Orthorhombic HfCo5 from first principles

HfCo5 was derived from HfRh5 (Cmmm) by replacing Rh by Co.

r2SCAN: meta-GGA DFT (our DFT code), gave the structure
HSE06: hybrid DFT (our DFT code), at the r2SCAN geometry
PBEsol: plane-wave DFT (our DFT code), relaxed for itself
PET-OMat-S: machine-learned potential, relaxed for itself

Computing times, on virtual CPUs of a shared AMD EPYC server
Method | k-points | One run
r2SCAN (our DFT code) | 11×11×10 | 1.8 min on 2 CPUs
r2SCAN (VASP) | 11×11×10 | not given
PBEsol (our DFT code) | 11×11×10 | 2.2 min on 1 CPU
r2SCAN+rVV10 (our DFT code) | 11×11×10 | 86 s on 2 CPUs
HSE06 (our DFT code) | 9×9×8 | 78 s on 16 CPUs
HSEsol (our DFT code) | 9×9×8 | 76 s on 16 CPUs
PET-OMat-S | n/a | under 1 s on 1 CPU
One run is the wall time to compute the 6-atom cell from scratch, at fixed geometry with those k-points, plus any analysis of its bands, orbitals and charges, which differs between methods.

r2SCAN tends to overstate a metal's moments. HSE06 tends to make a metal's bands too wide and its moments too large, so a GGA is often nearer to measurement. The density of states is a broadened average over interpolated bands, and can be 20% or more from the value at the Fermi level itself. The spins were started parallel, and another order may lie lower.

The crystal is orthorhombic (Cmmm). Its primitive cell in extended XYZ format, in Å:
6
Lattice="-1.7943 5.5677 0 -1.7943 -5.5677 0 0 0 3.6687" pbc="T T T"
Co -1.794 0 1.834
Co -1.794 1.997 0
Co -1.794 -1.997 0
Co -1.794 3.581 1.834
Co -1.794 -3.581 1.834
Hf 0 0 0

At 0 K, PBEsol finds no imaginary vibration at the zone centre.

Formation energy (eV/atom): r2SCAN gives −0.079, PBEsol gives −0.129, PET-OMat-S gives −0.119
Spin moment per atom (μB): r2SCAN gives 1.16, HSE06 gives 1.21, PBEsol gives 0.90
Volume per atom (Å³): r2SCAN gives 12.22, PBEsol gives 11.74, PET-OMat-S gives 12.23
Bulk modulus (GPa): PBEsol gives 210, PET-OMat-S gives 168
Density of states at E_F (states/eV per atom): r2SCAN gives 0.63, HSE06 gives 0.33, PBEsol gives 0.88
Shear modulus (GPa): PBEsol gives 96, PET-OMat-S gives 77
Debye temperature from elasticity (K): PBEsol gives 429, PET-OMat-S gives 386
Highest phonon at Γ (cm⁻¹): PBEsol gives 290, PET-OMat-S gives 258

It has no band gap in r2SCAN, and the states at the Fermi level are mainly Co d. It has none in HSE06 or HSEsol either.